Computed properties of Sr2BiNbSe6 (P4/mmm)

Sr2BiNbSe6 was modelled from Sr2BiNbO6 (P4/mmm; itself made from SrSnO3 by substitution) by replacing O by Se.

VASP relaxed the cell in PBE, with PBE PAW potentials (Se, Sr_sv, Nb_sv, Bi_d), a 520 eV cutoff, Gaussian smearing of 0.1 eV. A copy was also relaxed with the machine-learned potential MACE-MPA-0.

Computing times, on virtual CPUs of a shared server
Method | k-points | One run
PBE (VASP) | 6×6×3 | 5.4 min on 1 CPU
MACE-MPA-0 | n/a | under 1 s on 1 CPU
One run is the wall time to compute the 10-atom cell from scratch, at fixed geometry with those k-points, plus any analysis of its bands, orbitals and charges, which differs between methods.

A machine-learned potential finds that this structure, once disturbed, distorts and gains at least 283 meV per atom. The density of states is a broadened average over interpolated bands, and can be 20% or more from the value at the Fermi level itself. The orbitals' densities at the program's own Fermi level add up to more than the PBE density of states. Two such values in three are over 10% too low, and some by half.

Property | Method and value
Formation energy (eV/atom) | PBE gives −0.798, MACE-MPA-0 gives −0.811
Volume per atom (Å³) | PBE gives 30.51, MACE-MPA-0 gives 30.86
Density of states at E_F (states/eV per atom) | PBE gives 0.19

It has no band gap in PBE, and the states at the Fermi level are mainly Se p and Nb d.

At 0 K, MACE-MPA-0 finds it unstable, with imaginary vibration at the zone centre (down to 137i cm⁻¹).

The crystal is tetragonal (P4/mmm). Its primitive cell in fractional coordinates:
a, b, c = 5.351, 5.351, 10.655 Å; α, β, γ = 90°, 90°, 90°
Se 0 0 0.2357
Se 0 0.5 0
Se 0.5 0 0
Se 0 0 0.7643
Se 0 0.5 0.5
Se 0.5 0 0.5
Sr 0.5 0.5 0.2838
Sr 0.5 0.5 0.7163
Nb 0 0 0
Bi 0 0 0.5